Relaxed structures: AuCu3

In AuCu3, every Au atom was replaced by As, Pd or Pt. Each began in the structure of AuCu3, and the atoms and the lattice relaxed within its symmetry.

AsCu3 (Pm-3m), relaxed in PBE (GPAW):
{"group": "Pm-3m", "cell": {"a": 3.763}, "sites": [["As", "1a", 0, 0, 0], ["Cu", "3c", 0, 0.5, 0.5]]}

PdCu3 (Pm-3m), held on the lattice of AuCu3, relaxed in PBE (GPAW):
{"group": "Pm-3m", "cell": {"a": 3.795}, "sites": [["Cu", "3c", 0, 0.5, 0.5], ["Pd", "1a", 0, 0, 0]]}
